Computed properties of In4PbSi (R3m)

The starting structure is that of Li2Si (R-3m), with Li replaced by In and half of the Si replaced by Pb in one ordered arrangement.

PBEsol: plane-wave DFT (VASP), gave the structure
MACE-MPA-0: machine-learned potential, relaxed for itself

Computing times, on virtual CPUs of a shared server
Method | k-points | One run
PBEsol (VASP) | 10×10×10 | 3 min on 2 CPUs
r2SCAN+rVV10 (VASP) | 10×10×10 | 8 min on 4 CPUs
MACE-MPA-0 | n/a | under 1 s on 1 CPU
One run is the wall time to compute the 6-atom cell from scratch, at fixed geometry with those k-points, plus any analysis of its bands, orbitals and charges, which differs between methods.

A machine-learned potential finds that this structure, once disturbed, distorts and gains at least 23 meV per atom. The density of states is a broadened average over interpolated bands, and can be 20% or more from the value at the Fermi level itself.

data_In4PbSi
_symmetry_space_group_name_H-M 'R3m'
_symmetry_Int_Tables_number 160
_cell_length_a 4.386
_cell_length_b 4.386
_cell_length_c 28.784
_cell_angle_alpha 90
_cell_angle_beta 90
_cell_angle_gamma 120
loop_
_atom_site_label
_atom_site_fract_x
_atom_site_fract_y
_atom_site_fract_z
Si1 0 0 0.0862
In1 0 0 0.6453
In2 0 0 0.3718
In3 0 0 0.1886
In4 0 0 0.7934
Pb1 0 0 0.9148

At 0 K, MACE-MPA-0 finds a vibration that is very soft or unstable. In PBEsol it is unstable against its elements.

Property | PBEsol | MACE-MPA-0
Formation energy (eV/atom) | 0.178 | 0.177
Volume per atom (Å³) | 26.65 | 28.29
Bulk modulus (GPa) | n/a | 31
Density of states at E_F (states/eV per atom) | 0.42 | n/a

It has no band gap in PBEsol.